Relaxed structures: CdO

A uniaxial stress strained CdO along [111]. Positive strain is tensile. The atoms and the rest of the lattice relaxed, so that the only stress is the imposed one.

CdO (Fm-3m), +0.8% uniaxial strain along [111], relaxed in r2SCAN:
{"group": "R-3m", "cell": {"a": 3.319, "c": 8.216}, "sites": [["Cd", "3a", 0, 0, 0], ["O", "3b", 0, 0, 0.5]]}

CdO (Fm-3m), +0.8% uniaxial strain along [111], relaxed in PBEsol:
{"group": "R-3m", "cell": {"a": 3.307, "c": 8.189}, "sites": [["Cd", "3a", 0, 0, 0], ["O", "3b", 0, 0, 0.5]]}

CdO (Fm-3m), +1.6% uniaxial strain along [111], relaxed in r2SCAN:
{"group": "R-3m", "cell": {"a": 3.31, "c": 8.281}, "sites": [["Cd", "3a", 0, 0, 0], ["O", "3b", 0, 0, 0.5]]}

CdO (Fm-3m), +1.6% uniaxial strain along [111], relaxed in PBEsol:
{"group": "R-3m", "cell": {"a": 3.298, "c": 8.254}, "sites": [["Cd", "3a", 0, 0, 0], ["O", "3b", 0, 0, 0.5]]}

CdO (Fm-3m), +2.4% uniaxial strain along [111], relaxed in r2SCAN:
{"group": "R-3m", "cell": {"a": 3.301, "c": 8.347}, "sites": [["Cd", "3a", 0, 0, 0], ["O", "3b", 0, 0, 0.5]]}

CdO (Fm-3m), +2.4% uniaxial strain along [111], relaxed in PBEsol:
{"group": "R-3m", "cell": {"a": 3.289, "c": 8.319}, "sites": [["Cd", "3a", 0, 0, 0], ["O", "3b", 0, 0, 0.5]]}

CdO (Fm-3m), +2.4% uniaxial strain along [111], other dimensions held, relaxed in r2SCAN:
{"group": "R-3m", "cell": {"a": 3.328, "c": 8.347}, "sites": [["Cd", "3a", 0, 0, 0], ["O", "3b", 0, 0, 0.5]]}

CdO (Fm-3m), +2.4% uniaxial strain along [111], other dimensions held, relaxed in PBEsol:
{"group": "R-3m", "cell": {"a": 3.316, "c": 8.319}, "sites": [["Cd", "3a", 0, 0, 0], ["O", "3b", 0, 0, 0.5]]}
